Relaxed structures: PbAt2

In PbAt2, a fraction x of the At atoms was replaced by I. Every composition used one cell of 12 atoms with 8 of these sites, and the atoms and the lattice relaxed.

Pb4At5I3 (Cm), relaxed in rVV10 (our DFT code):
{"group": "Cm", "cell": {"a": 29.603, "b": 4.649, "c": 8.023, "beta": 105.56}, "sites": [["At", "2a", 0.0716, 0.5, 0.2361], ["At", "2a", 0.179, 0.5, 0.6819], ["At", "2a", 0.3201, 0.5, 0.1546], ["At", "2a", 0.4301, 0.5, 0.9284], ["At", "2a", 0.4302, 0, 0.4299], ["I", "2a", 0.0681, 0, 0.7343], ["I", "2a", 0.1829, 0, 0.1836], ["I", "2a", 0.3168, 0, 0.6501], ["Pb", "2a", 0.0009, 0.5, 0.8331], ["Pb", "2a", 0.0011, 0, 0.3332], ["Pb", "2a", 0.2496, 0.5, 0.418], ["Pb", "2a", 0.2496, 0, 0.9168]]}

Pb4At5I3 (Cm), relaxed in BEEF-vdW (VASP):
{"group": "Cm", "cell": {"a": 31.868, "b": 4.752, "c": 8.22, "beta": 104.82}, "sites": [["At", "2a", 0.0634, 0, 0.0647], ["At", "2a", 0.0635, 0.5, 0.5643], ["At", "2a", 0.186, 0, 0.8517], ["At", "2a", 0.315, 0, 0.3124], ["At", "2a", 0.4344, 0, 0.7699], ["I", "2a", 0.1896, 0.5, 0.3555], ["I", "2a", 0.3111, 0.5, 0.8095], ["I", "2a", 0.438, 0.5, 0.273], ["Pb", "2a", 0.2505, 0, 0.5821], ["Pb", "2a", 0.2506, 0.5, 0.0827], ["Pb", "2a", 0.4988, 0.5, 0.6669], ["Pb", "2a", 0.499, 0, 0.1673]]}

Pb4AtI7 (Cm), relaxed in BEEF-vdW (VASP):
{"group": "Cm", "cell": {"a": 31.273, "b": 4.72, "c": 8.169, "beta": 105.13}, "sites": [["At", "2a", 0.3148, 0.5, 0.8141], ["I", "2a", 0.0628, 0, 0.0635], ["I", "2a", 0.0631, 0.5, 0.5626], ["I", "2a", 0.1861, 0.5, 0.3524], ["I", "2a", 0.1865, 0, 0.8538], ["I", "2a", 0.3115, 0, 0.3118], ["I", "2a", 0.438, 0.5, 0.2723], ["I", "2a", 0.4383, 0, 0.7707], ["Pb", "2a", 0.0004, 0.5, 0.1675], ["Pb", "2a", 0.0009, 0, 0.6673], ["Pb", "2a", 0.2487, 0, 0.5816], ["Pb", "2a", 0.2489, 0.5, 0.0825]]}

PbI2 (Cmc21), relaxed in LDA (CP2K):
{"group": "Cmc2_1", "cell": {"a": 4.441, "b": 7.685, "c": 13.757}, "sites": [["I", "4a", 0, 0.0004, 0.6362], ["I", "4a", 0, 0.3335, 0.3639], ["Pb", "4a", 0, 0.333, 0]]}
